Computed properties of CsSrInCl6 (P312)

The starting structure is a calculated one from the Alexandria database (agm005074133).

Our DFT code relaxed the cell in r2SCAN, with our DFT code's soft PAW datasets, plane waves to 500 eV, Gaussian smearing of 0.02 eV. That geometry also served for the hybrid HSE06 (VASP) and the hybrid LC-ωPBE+SOC (our DFT code). A copy was also relaxed with PBEsol (our DFT code).

Computing times, on virtual CPUs of a shared AMD EPYC server
Method | k-points | One run
r2SCAN (our DFT code) | 4×4×3 | 30 s on 1 CPU
PBEsol (our DFT code) | 4×4×3 | 19 s on 1 CPU
r2SCAN+D3(BJ) (our DFT code) | 4×4×3 | 25 s on 1 CPU
HSE06 (VASP) | 2×2×2 | not given
LC-ωPBE+SOC (our DFT code) | 2×2×2 | 2.1 min on 2 CPUs
HSE06+BSE (VASP) | 4×4×3 | not given
One run is the wall time to compute the 9-atom cell from scratch, at fixed geometry with those k-points, plus any analysis of its bands, orbitals and charges, which differs between methods. The time of a method with +BSE in its name includes its semilocal bands and screening, but not the run whose gap it borrows.

LC-ωPBE is a long-range-corrected hybrid that was made for molecules, and leaves out a solid's screening. LC-ωPBE typically makes a semiconductor's gap 4.5 eV too wide.

{"space_group": "P312 (No. 149)", "abc_angstrom": [7.164, 7.164, 7.544], "angles": [90, 90, 120], "sites": [["Cl", "6l", 0.6495, 0.0374, 0.303], ["Sr", "1d", 0.3333, 0.6667, 0.5], ["In", "1f", 0.6667, 0.3333, 0.5], ["Cs", "1a", 0, 0, 0]]}

Cs has 6 Cl at 3.50 Å; Sr has 6 Cl at 2.89 Å; In has 6 Cl at 2.54 Å.

At 0 K, r2SCAN finds a vibration that is very soft or unstable.

Property | Method and value
Band gap (eV) | r2SCAN gives 4.46, HSE06 gives 5.29, PBEsol gives 3.84, LC-ωPBE+SOC gives 10.79
Formation energy (eV/atom) | r2SCAN gives −2.089, PBEsol gives −1.851
Volume per atom (Å³) | r2SCAN gives 37.26, PBEsol gives 36.14
Bulk modulus (GPa) | PBEsol gives 13
Harmonic-mean electron mass (m_e) | r2SCAN gives 0.873, PBEsol gives 0.802
Long-wavelength refractive index | r2SCAN gives 1.54, PBEsol gives 1.60
Shear modulus (GPa) | PBEsol gives 4
Debye temperature from elasticity (K) | PBEsol gives 128
Highest TO phonon at Γ (cm⁻¹) | r2SCAN gives 262, PBEsol gives 256

In r2SCAN the gap is indirect; the valence edge is mainly Cl p; the conduction edge is mainly In s and Cl p. Excitons were added by the Bethe-Salpeter equation (HSE06+BSE, in VASP), on r2SCAN bands moved rigidly to the gap of HSE06. In tests, such excitons' binding energies lay 10 to 90% above those of published calculations. The ions are held still. In a polar crystal their screening weakens the real binding, at times severalfold if it is well under 1 eV. The equation's k-mesh and limited bands can put its refractive index 5% off, or 10% near the absorption edge. HSE06's gap is often 1 to 3 eV too narrow in a wide-gap crystal, and about 1 eV in a thin film, which puts the excitons too low by as much, and an index up to 15% too high. In HSE06+BSE, the lowest direct exciton's binding energy is 2.10 eV, the lowest bright exciton's energy is 3.59 eV and the mean refractive index at 589 nm is 1.72. The binding energy counts from the smallest direct gap, and that exciton is dark or weak.